Relaxed structures: ZrNiCuZn

In ZrNiCuZn, one Ni atom in 8 was replaced by Mn, Co or Pt. All runs used one cell of 32 atoms, in which the atoms and the lattice relaxed.

ZrNiCuZn (F-43m), relaxed in PBEsol:
{"group": "F-43m", "cell": {"a": 6.076}, "sites": [["Cu", "4c", 0.25, 0.25, 0.25], ["Ni", "4d", 0.25, 0.25, 0.75], ["Zn", "4b", 0, 0, 0.5], ["Zr", "4a", 0, 0, 0]]}

ZrNiCuZn (F-43m), relaxed in r2SCAN+rVV10:
{"group": "F-43m", "cell": {"a": 6.089}, "sites": [["Cu", "4c", 0.25, 0.25, 0.25], ["Ni", "4d", 0.25, 0.25, 0.75], ["Zn", "4b", 0, 0, 0.5], ["Zr", "4a", 0, 0, 0]]}

ZrNiCuZn (F-43m), relaxed in HSE06:
{"group": "F-43m", "cell": {"a": 6.142}, "sites": [["Cu", "4c", 0.25, 0.25, 0.25], ["Ni", "4d", 0.25, 0.25, 0.75], ["Zn", "4b", 0, 0, 0.5], ["Zr", "4a", 0, 0, 0]]}

Mn substituting for Ni in ZrNiCuZn (F-43m), 1 in 8, spin-polarized, relaxed in r2SCAN:
{"group": "F-43m", "cell": {"a": 12.27}, "sites": [["Cu", "4a", 0, 0, 0], ["Cu", "4b", 0, 0, 0.5], ["Cu", "24g", 0.0044, 0.25, 0.75], ["Mn", "4d", 0.25, 0.25, 0.75], ["Ni", "4c", 0.25, 0.25, 0.25], ["Ni", "24f", 0, 0, 0.2483], ["Zn", "16e", 0.1231, 0.1231, 0.8769], ["Zn", "16e", 0.1264, 0.1264, 0.3736], ["Zr", "16e", 0.1202, 0.1202, 0.6202], ["Zr", "16e", 0.1256, 0.1256, 0.1256]]}

Mn substituting for Ni in ZrNiCuZn (F-43m), 1 in 8, spin-polarized, relaxed in PBEsol:
{"group": "F-43m", "cell": {"a": 12.165}, "sites": [["Cu", "4a", 0, 0, 0], ["Cu", "4b", 0, 0, 0.5], ["Cu", "24g", 0.0023, 0.25, 0.75], ["Mn", "4d", 0.25, 0.25, 0.75], ["Ni", "4c", 0.25, 0.25, 0.25], ["Ni", "24f", 0, 0, 0.2494], ["Zn", "16e", 0.1247, 0.1247, 0.8753], ["Zn", "16e", 0.1257, 0.1257, 0.3743], ["Zr", "16e", 0.1235, 0.1235, 0.6235], ["Zr", "16e", 0.1251, 0.1251, 0.1251]]}

Mn substituting for Ni in ZrNiCuZn (F-43m), 1 in 8, spin-polarized, relaxed in r2SCAN+rVV10:
{"group": "F-43m", "cell": {"a": 12.225}, "sites": [["Cu", "4a", 0, 0, 0], ["Cu", "4b", 0, 0, 0.5], ["Cu", "24g", 0.0042, 0.25, 0.75], ["Mn", "4d", 0.25, 0.25, 0.75], ["Ni", "4c", 0.25, 0.25, 0.25], ["Ni", "24f", 0, 0, 0.2484], ["Zn", "16e", 0.1232, 0.1232, 0.8768], ["Zn", "16e", 0.1263, 0.1263, 0.3737], ["Zr", "16e", 0.1204, 0.1204, 0.6204], ["Zr", "16e", 0.1256, 0.1256, 0.1256]]}

Co substituting for Ni in ZrNiCuZn (F-43m), 1 in 8, spin-polarized, relaxed in r2SCAN:
{"group": "F-43m", "cell": {"a": 12.231}, "sites": [["Co", "4d", 0.25, 0.25, 0.75], ["Cu", "4a", 0, 0, 0], ["Cu", "4b", 0, 0, 0.5], ["Cu", "24g", 0.0015, 0.25, 0.75], ["Ni", "4c", 0.25, 0.25, 0.25], ["Ni", "24f", 0, 0, 0.2497], ["Zn", "16e", 0.1254, 0.1254, 0.8746], ["Zn", "16e", 0.1257, 0.1257, 0.3743], ["Zr", "16e", 0.1236, 0.1236, 0.6236], ["Zr", "16e", 0.1249, 0.1249, 0.1249]]}

Co substituting for Ni in ZrNiCuZn (F-43m), 1 in 8, spin-polarized, relaxed in PBEsol:
{"group": "F-43m", "cell": {"a": 12.148}, "sites": [["Co", "4d", 0.25, 0.25, 0.75], ["Cu", "4a", 0, 0, 0], ["Cu", "4b", 0, 0, 0.5], ["Cu", "24g", 0.0008, 0.25, 0.75], ["Ni", "4c", 0.25, 0.25, 0.25], ["Ni", "24f", 0, 0, 0.2503], ["Zn", "16e", 0.1251, 0.1251, 0.3749], ["Zn", "16e", 0.1251, 0.1251, 0.8749], ["Zr", "16e", 0.125, 0.125, 0.125], ["Zr", "16e", 0.1255, 0.1255, 0.6255]]}

Co substituting for Ni in ZrNiCuZn (F-43m), 1 in 8, spin-polarized, relaxed in r2SCAN+rVV10:
{"group": "F-43m", "cell": {"a": 12.186}, "sites": [["Co", "4d", 0.25, 0.25, 0.75], ["Cu", "4a", 0, 0, 0], ["Cu", "4b", 0, 0, 0.5], ["Cu", "24g", 0.0015, 0.25, 0.75], ["Ni", "4c", 0.25, 0.25, 0.25], ["Ni", "24f", 0, 0, 0.2497], ["Zn", "16e", 0.1254, 0.1254, 0.8746], ["Zn", "16e", 0.1256, 0.1256, 0.3744], ["Zr", "16e", 0.1236, 0.1236, 0.6236], ["Zr", "16e", 0.1249, 0.1249, 0.1249]]}

Pt substituting for Ni in ZrNiCuZn (F-43m), 1 in 8, relaxed in r2SCAN:
{"group": "F-43m", "cell": {"a": 12.276}, "sites": [["Cu", "4a", 0, 0, 0], ["Cu", "4b", 0, 0, 0.5], ["Cu", "24g", 0.0004, 0.25, 0.75], ["Ni", "4c", 0.25, 0.25, 0.25], ["Ni", "24f", 0, 0, 0.2493], ["Pt", "4d", 0.25, 0.25, 0.75], ["Zn", "16e", 0.122, 0.122, 0.878], ["Zn", "16e", 0.1257, 0.1257, 0.3743], ["Zr", "16e", 0.122, 0.122, 0.622], ["Zr", "16e", 0.1255, 0.1255, 0.1255]]}

Pt substituting for Ni in ZrNiCuZn (F-43m), 1 in 8, relaxed in PBEsol:
{"group": "F-43m", "cell": {"a": 12.205}, "sites": [["Cu", "4a", 0, 0, 0], ["Cu", "4b", 0, 0, 0.5], ["Cu", "24g", 0.0009, 0.25, 0.75], ["Ni", "4c", 0.25, 0.25, 0.25], ["Ni", "24f", 0, 0, 0.2493], ["Pt", "4d", 0.25, 0.25, 0.75], ["Zn", "16e", 0.122, 0.122, 0.878], ["Zn", "16e", 0.1257, 0.1257, 0.3743], ["Zr", "16e", 0.122, 0.122, 0.622], ["Zr", "16e", 0.1255, 0.1255, 0.1255]]}

Pt substituting for Ni in ZrNiCuZn (F-43m), 1 in 8, relaxed in r2SCAN+rVV10:
{"group": "F-43m", "cell": {"a": 12.231}, "sites": [["Cu", "4a", 0, 0, 0], ["Cu", "4b", 0, 0, 0.5], ["Cu", "24g", 0.0006, 0.25, 0.75], ["Ni", "4c", 0.25, 0.25, 0.25], ["Ni", "24f", 0, 0, 0.2492], ["Pt", "4d", 0.25, 0.25, 0.75], ["Zn", "16e", 0.122, 0.122, 0.878], ["Zn", "16e", 0.1257, 0.1257, 0.3743], ["Zr", "16e", 0.122, 0.122, 0.622], ["Zr", "16e", 0.1255, 0.1255, 0.1255]]}

Pt substituting for Ni in ZrNiCuZn (F-43m), 1 in 8, relaxed in HSE06:
{"group": "F-43m", "cell": {"a": 12.336}, "sites": [["Cu", "4a", 0, 0, 0], ["Cu", "4b", 0, 0, 0.5], ["Cu", "24g", 0.0011, 0.25, 0.75], ["Ni", "4c", 0.25, 0.25, 0.25], ["Ni", "24f", 0, 0, 0.2494], ["Pt", "4d", 0.25, 0.25, 0.75], ["Zn", "16e", 0.1223, 0.1223, 0.8777], ["Zn", "16e", 0.1257, 0.1257, 0.3743], ["Zr", "16e", 0.1223, 0.1223, 0.6223], ["Zr", "16e", 0.1254, 0.1254, 0.1254]]}
